Relaxed structures: NbIr2Co

In NbIr2Co, every Ir atom was replaced by Zn, Rh, Pt or Au. Each began in the structure of NbIr2Co, and the atoms and the lattice relaxed within its symmetry.

NbIr2Co (P4/mmm), relaxed in LDA (our DFT code):
{"group": "P4/mmm", "cell": {"a": 3.794, "c": 3.739}, "sites": [["Co", "1c", 0.5, 0.5, 0], ["Ir", "2e", 0, 0.5, 0.5], ["Nb", "1a", 0, 0, 0]]}

NbIr2Co (P4/mmm), relaxed in HSE06 (our DFT code):
{"group": "P4/mmm", "cell": {"a": 3.835, "c": 3.729}, "sites": [["Co", "1c", 0.5, 0.5, 0], ["Ir", "2e", 0, 0.5, 0.5], ["Nb", "1a", 0, 0, 0]]}

NbZn2Co (P4/mmm), unstable to distortion according to a learned potential, relaxed in LDA (our DFT code):
{"group": "P4/mmm", "cell": {"a": 3.571, "c": 4.148}, "sites": [["Co", "1c", 0.5, 0.5, 0], ["Nb", "1a", 0, 0, 0], ["Zn", "2e", 0, 0.5, 0.5]]}

NbZn2Co (P4/mmm), unstable to distortion according to a learned potential, relaxed in r2SCAN (our DFT code):
{"group": "P4/mmm", "cell": {"a": 3.623, "c": 4.217}, "sites": [["Co", "1c", 0.5, 0.5, 0], ["Nb", "1a", 0, 0, 0], ["Zn", "2e", 0, 0.5, 0.5]]}

NbZn2Co (P4/mmm), unstable to distortion according to a learned potential, relaxed in HSE06 (our DFT code):
{"group": "P4/mmm", "cell": {"a": 3.617, "c": 4.255}, "sites": [["Co", "1c", 0.5, 0.5, 0], ["Nb", "1a", 0, 0, 0], ["Zn", "2e", 0, 0.5, 0.5]]}

NbRh2Co (P4/mmm), relaxed in LDA (our DFT code):
{"group": "P4/mmm", "cell": {"a": 3.754, "c": 3.719}, "sites": [["Co", "1c", 0.5, 0.5, 0], ["Nb", "1a", 0, 0, 0], ["Rh", "2e", 0, 0.5, 0.5]]}

NbRh2Co (P4/mmm), relaxed in r2SCAN (our DFT code):
{"group": "P4/mmm", "cell": {"a": 3.806, "c": 3.756}, "sites": [["Co", "1c", 0.5, 0.5, 0], ["Nb", "1a", 0, 0, 0], ["Rh", "2e", 0, 0.5, 0.5]]}

NbRh2Co (P4/mmm), relaxed in HSE06 (our DFT code):
{"group": "P4/mmm", "cell": {"a": 3.795, "c": 3.723}, "sites": [["Co", "1c", 0.5, 0.5, 0], ["Nb", "1a", 0, 0, 0], ["Rh", "2e", 0, 0.5, 0.5]]}

NbPt2Co (P4/mmm), relaxed in LDA (our DFT code):
{"group": "P4/mmm", "cell": {"a": 3.788, "c": 3.879}, "sites": [["Co", "1c", 0.5, 0.5, 0], ["Nb", "1a", 0, 0, 0], ["Pt", "2e", 0, 0.5, 0.5]]}

NbPt2Co (P4/mmm), relaxed in r2SCAN (our DFT code):
{"group": "P4/mmm", "cell": {"a": 3.834, "c": 3.924}, "sites": [["Co", "1c", 0.5, 0.5, 0], ["Nb", "1a", 0, 0, 0], ["Pt", "2e", 0, 0.5, 0.5]]}

NbPt2Co (P4/mmm), relaxed in HSE06 (our DFT code):
{"group": "P4/mmm", "cell": {"a": 3.815, "c": 3.908}, "sites": [["Co", "1c", 0.5, 0.5, 0], ["Nb", "1a", 0, 0, 0], ["Pt", "2e", 0, 0.5, 0.5]]}

NbAu2Co (P4/mmm), spin-polarized, unstable to distortion according to a learned potential, relaxed in LDA (our DFT code):
{"group": "P4/mmm", "cell": {"a": 3.743, "c": 4.302}, "sites": [["Au", "2e", 0, 0.5, 0.5], ["Co", "1c", 0.5, 0.5, 0], ["Nb", "1a", 0, 0, 0]]}

NbAu2Co (P4/mmm), held on the lattice of NbIr2Co, spin-polarized, relaxed in PBEsol (VASP):
{"group": "P4/mmm", "cell": {"a": 3.819, "c": 3.76}, "sites": [["Au", "2e", 0, 0.5, 0.5], ["Co", "1c", 0.5, 0.5, 0], ["Nb", "1a", 0, 0, 0]]}

NbAu2Co (P4/mmm), held on the lattice of NbIr2Co, spin-polarized, relaxed in LDA (our DFT code):
{"group": "P4/mmm", "cell": {"a": 3.794, "c": 3.739}, "sites": [["Au", "2e", 0, 0.5, 0.5], ["Co", "1c", 0.5, 0.5, 0], ["Nb", "1a", 0, 0, 0]]}

NbAu2Co (P4/mmm), held on the lattice of NbIr2Co, spin-polarized, relaxed in r2SCAN (our DFT code) (doubtful):
{"group": "P4/mmm", "cell": {"a": 3.843, "c": 3.765}, "sites": [["Au", "2e", 0, 0.5, 0.5], ["Co", "1c", 0.5, 0.5, 0], ["Nb", "1a", 0, 0, 0]]}

NbAu2Co (P4/mmm), held on the lattice of NbIr2Co, spin-polarized, relaxed in HSE06 (our DFT code) (doubtful):
{"group": "P4/mmm", "cell": {"a": 3.835, "c": 3.73}, "sites": [["Au", "2e", 0, 0.5, 0.5], ["Co", "1c", 0.5, 0.5, 0], ["Nb", "1a", 0, 0, 0]]}
